Relaxed structures: Rh4Co6NiRu

In Rh4Co6NiRu, every Co atom was replaced by Cu, Ir or Pt. Each began in the structure of Rh4Co6NiRu, and the atoms and the lattice relaxed within its symmetry.

Rh4Cu6NiRu (P-1), relaxed in r2SCAN:
{"group": "P-1", "cell": {"a": 4.518, "b": 5.272, "c": 6.831, "alpha": 100.97, "beta": 97.43, "gamma": 107.2}, "sites": [["Cu", "2i", 0.0004, 0.7501, 0.9998], ["Cu", "2i", 0.4907, 0.1641, 0.1573], ["Cu", "2i", 0.4955, 0.6612, 0.1608], ["Ni", "1h", 0.5, 0.5, 0.5], ["Rh", "2i", 0.0008, 0.9147, 0.6671], ["Rh", "2i", 0.0032, 0.5813, 0.3313], ["Ru", "1f", 0.5, 0, 0.5]]}

Rh4Ir6NiRu (P-1), relaxed in r2SCAN:
{"group": "P-1", "cell": {"a": 4.665, "b": 5.375, "c": 7.093, "alpha": 100.76, "beta": 96.33, "gamma": 106.83}, "sites": [["Ir", "2i", 0.0033, 0.2528, 0.0001], ["Ir", "2i", 0.4969, 0.1663, 0.1661], ["Ir", "2i", 0.4983, 0.6674, 0.1735], ["Ni", "1h", 0.5, 0.5, 0.5], ["Rh", "2i", 0.0005, 0.0824, 0.335], ["Rh", "2i", 0.0016, 0.5827, 0.3359], ["Ru", "1f", 0.5, 0, 0.5]]}

Rh4Pt6NiRu (P-1), spin-polarized, relaxed in r2SCAN (doubtful):
{"group": "P-1", "cell": {"a": 4.72, "b": 5.438, "c": 7.23, "alpha": 100.73, "beta": 96.14, "gamma": 106.81}, "sites": [["Ni", "1h", 0.5, 0.5, 0.5], ["Pt", "2i", 0.0002, 0.2505, 0.0007], ["Pt", "2i", 0.4914, 0.3296, 0.8212], ["Pt", "2i", 0.4936, 0.8275, 0.8207], ["Rh", "2i", 0.0098, 0.0898, 0.3448], ["Rh", "2i", 0.0141, 0.5878, 0.3432], ["Ru", "1f", 0.5, 0, 0.5]]}

Rh4Pt6NiRu (P-1), held on the lattice of Rh4Co6NiRu, relaxed in PBEsol:
{"group": "P-1", "cell": {"a": 4.437, "b": 5.175, "c": 6.722, "alpha": 101.01, "beta": 97.22, "gamma": 107.05}, "sites": [["Ni", "1h", 0.5, 0.5, 0.5], ["Pt", "2i", 0.0011, 0.7497, 0.0008], ["Pt", "2i", 0.4896, 0.3298, 0.8219], ["Pt", "2i", 0.4927, 0.8268, 0.8228], ["Rh", "2i", 0.0125, 0.0908, 0.3432], ["Rh", "2i", 0.0135, 0.5863, 0.3426], ["Ru", "1f", 0.5, 0, 0.5]]}

Rh4Pt6NiRu (P-1), held on the lattice of Rh4Co6NiRu, relaxed in r2SCAN:
{"group": "P-1", "cell": {"a": 4.488, "b": 5.242, "c": 6.803, "alpha": 100.89, "beta": 97.06, "gamma": 107.37}, "sites": [["Ni", "1h", 0.5, 0.5, 0.5], ["Pt", "2i", 0.001, 0.7496, 0.0006], ["Pt", "2i", 0.4895, 0.3295, 0.8215], ["Pt", "2i", 0.4928, 0.8267, 0.8224], ["Rh", "2i", 0.0129, 0.0913, 0.3438], ["Rh", "2i", 0.0136, 0.5865, 0.3429], ["Ru", "1f", 0.5, 0, 0.5]]}
